Relaxed structures: TaAlB4

In TaAlB4, every Ta atom was replaced by V or Nb. Each began in the structure of TaAlB4, and the atoms and the lattice relaxed within its symmetry.

VAlB4 (Pmmm), held on the lattice of TaAlB4, relaxed in PBE (VASP):
{"group": "Pmmm", "cell": {"a": 3.036, "b": 3.322, "c": 5.274}, "sites": [["Al", "1d", 0.5, 0, 0.5], ["B", "2r", 0, 0.5, 0.3327], ["B", "2t", 0.5, 0.5, 0.1653], ["V", "1a", 0, 0, 0]]}
